Relaxed structures: NiAg2CuIn2

In NiAg2CuIn2, every Ni atom was replaced by Co, Pd or Pt. Each began in the structure of NiAg2CuIn2, and the atoms and the lattice relaxed within its symmetry.

NiAg2CuIn2 (P3m1), unstable to distortion according to a learned potential, relaxed in SOGGA (VASP):
{"group": "P3m1", "cell": {"a": 4.461, "c": 5.525}, "sites": [["Ag", "1b", "1/3", "2/3", 0.0096], ["Ag", "1c", "2/3", "1/3", 0.8208], ["Cu", "1b", "1/3", "2/3", 0.4916], ["In", "1a", 0, 0, 0.6762], ["In", "1c", "2/3", "1/3", 0.3093], ["Ni", "1a", 0, 0, 0.1924]]}

CoAg2CuIn2 (P3m1), spin-polarized, relaxed in PBEsol (GPAW):
{"group": "P3m1", "cell": {"a": 4.478, "c": 5.539}, "sites": [["Ag", "1b", "1/3", "2/3", 0.0042], ["Ag", "1c", "2/3", "1/3", 0.8267], ["Co", "1a", 0, 0, 0.1965], ["Cu", "1b", "1/3", "2/3", 0.4816], ["In", "1a", 0, 0, 0.6783], ["In", "1c", "2/3", "1/3", 0.3128]]}

CoAg2CuIn2 (P3m1), spin-polarized, relaxed in SOGGA (VASP):
{"group": "P3m1", "cell": {"a": 4.462, "c": 5.511}, "sites": [["Ag", "1b", "1/3", "2/3", 0.0051], ["Ag", "1c", "2/3", "1/3", 0.8277], ["Co", "1a", 0, 0, 0.1923], ["Cu", "1b", "1/3", "2/3", 0.484], ["In", "1a", 0, 0, 0.6768], ["In", "1c", "2/3", "1/3", 0.3141]]}

PdAg2CuIn2 (P3m1), unstable to distortion according to a learned potential, relaxed in PBEsol (GPAW):
{"group": "P3m1", "cell": {"a": 4.55, "c": 5.621}, "sites": [["Ag", "1b", "1/3", "2/3", 0.9912], ["Ag", "1c", "2/3", "1/3", 0.8301], ["Cu", "1b", "1/3", "2/3", 0.4817], ["In", "1a", 0, 0, 0.6822], ["In", "1c", "2/3", "1/3", 0.3223], ["Pd", "1a", 0, 0, 0.1925]]}

PdAg2CuIn2 (P3m1), unstable to distortion according to a learned potential, relaxed in SOGGA (VASP):
{"group": "P3m1", "cell": {"a": 4.531, "c": 5.596}, "sites": [["Ag", "1b", "1/3", "2/3", 0.9913], ["Ag", "1c", "2/3", "1/3", 0.833], ["Cu", "1b", "1/3", "2/3", 0.4817], ["In", "1a", 0, 0, 0.6803], ["In", "1c", "2/3", "1/3", 0.3247], ["Pd", "1a", 0, 0, 0.1891]]}

PtAg2CuIn2 (P3m1), unstable to distortion according to a learned potential, relaxed in PBEsol (GPAW):
{"group": "P3m1", "cell": {"a": 4.57, "c": 5.613}, "sites": [["Ag", "1b", "1/3", "2/3", 0.9859], ["Ag", "1c", "2/3", "1/3", 0.819], ["Cu", "1b", "1/3", "2/3", 0.479], ["In", "1a", 0, 0, 0.6948], ["In", "1c", "2/3", "1/3", 0.3143], ["Pt", "1a", 0, 0, 0.207]]}

PtAg2CuIn2 (P3m1), unstable to distortion according to a learned potential, relaxed in SOGGA (VASP):
{"group": "P3m1", "cell": {"a": 4.549, "c": 5.589}, "sites": [["Ag", "1b", "1/3", "2/3", 0.9857], ["Ag", "1c", "2/3", "1/3", 0.8254], ["Cu", "1b", "1/3", "2/3", 0.4779], ["In", "1a", 0, 0, 0.6904], ["In", "1c", "2/3", "1/3", 0.3196], ["Pt", "1a", 0, 0, 0.201]]}

PdAg2CuIn2 (P3m1), held on the lattice of NiAg2CuIn2, relaxed in r2SCAN (VASP):
{"group": "P3m1", "cell": {"a": 4.51, "c": 5.617}, "sites": [["Ag", "1b", "1/3", "2/3", 0.992], ["Ag", "1c", "2/3", "1/3", 0.8347], ["Cu", "1b", "1/3", "2/3", 0.4834], ["In", "1a", 0, 0, 0.6758], ["In", "1c", "2/3", "1/3", 0.3277], ["Pd", "1a", 0, 0, 0.1865]]}

PdAg2CuIn2 (P3m1), held on the lattice of NiAg2CuIn2, relaxed in PBEsol (GPAW):
{"group": "P3m1", "cell": {"a": 4.476, "c": 5.553}, "sites": [["Ag", "1b", "1/3", "2/3", 0.9916], ["Ag", "1c", "2/3", "1/3", 0.8321], ["Cu", "1b", "1/3", "2/3", 0.4838], ["In", "1a", 0, 0, 0.679], ["In", "1c", "2/3", "1/3", 0.3253], ["Pd", "1a", 0, 0, 0.1883]]}

PdAg2CuIn2 (P3m1), held on the lattice of NiAg2CuIn2, relaxed in SOGGA (VASP):
{"group": "P3m1", "cell": {"a": 4.461, "c": 5.524}, "sites": [["Ag", "1b", "1/3", "2/3", 0.9916], ["Ag", "1c", "2/3", "1/3", 0.8341], ["Cu", "1b", "1/3", "2/3", 0.484], ["In", "1a", 0, 0, 0.6776], ["In", "1c", "2/3", "1/3", 0.327], ["Pd", "1a", 0, 0, 0.1856]]}
